Relaxed structures: Si2AsP

Biaxial strain was applied to a sheet of Si2AsP in its plane. Positive strain is tensile. Only the atoms relaxed in the strained cells.

A sheet of Si2AsP, -2% biaxial strain in its plane, relaxed in PBE (VASP):
12
Lattice="10.4095 -0.0132 0 -0.5972 3.4884 0 0 0 17.8382" pbc="T T F"
P 7.785 1.333 6.494
As 4.253 2.524 7.018
As 0.888 0.152 7.094
Si 6.542 2.915 7.554
Si 9.605 1.644 7.796
Si 4.238 0.726 8.579
Si 2.037 0.349 9.211
Si 6.442 2.898 9.911
Si 9.588 1.641 10.154
P 5.452 0.933 10.502
P 1.361 2.028 10.603
As 8.302 3.217 11.372

A sheet of Si2AsP, -1% biaxial strain in its plane, relaxed in PBE (VASP):
12
Lattice="10.5157 -0.0134 0 -0.6033 3.524 0 0 0 17.8382" pbc="T T F"
P 7.856 1.345 6.515
As 4.31 2.552 7.039
As 0.877 0.15 7.093
Si 6.608 2.945 7.564
Si 9.702 1.661 7.79
Si 4.282 0.733 8.591
Si 2.058 0.352 9.202
Si 6.506 2.928 9.916
Si 9.689 1.659 10.144
P 5.525 0.946 10.503
P 1.363 2.047 10.585
As 8.396 3.251 11.349

A sheet of Si2AsP, +1% biaxial strain in its plane, relaxed in PBE (VASP):
12
Lattice="10.7281 -0.0136 0 -0.6155 3.5952 0 0 0 17.8382" pbc="T T F"
P 7.998 1.369 6.557
As 0.855 0.146 7.091
As 4.422 2.607 7.078
Si 6.737 3.004 7.582
Si 9.893 1.694 7.78
Si 4.371 0.748 8.611
Si 2.097 0.359 9.184
Si 6.637 2.987 9.925
Si 9.894 1.694 10.125
P 5.67 0.971 10.503
P 1.37 2.085 10.548
As 8.584 3.32 11.306

A sheet of Si2AsP, +2% biaxial strain in its plane, relaxed in PBE (VASP):
12
Lattice="10.8343 -0.0138 0 -0.6216 3.6308 0 0 0 17.8382" pbc="T T F"
P 8.07 1.382 6.576
As 0.843 0.144 7.09
As 4.478 2.635 7.096
Si 6.802 3.033 7.59
Si 9.988 1.71 7.775
Si 4.417 0.756 8.62
Si 2.116 0.362 9.176
Si 6.704 3.016 9.929
Si 9.996 1.711 10.117
P 5.744 0.983 10.502
P 1.373 2.104 10.531
As 8.677 3.354 11.286
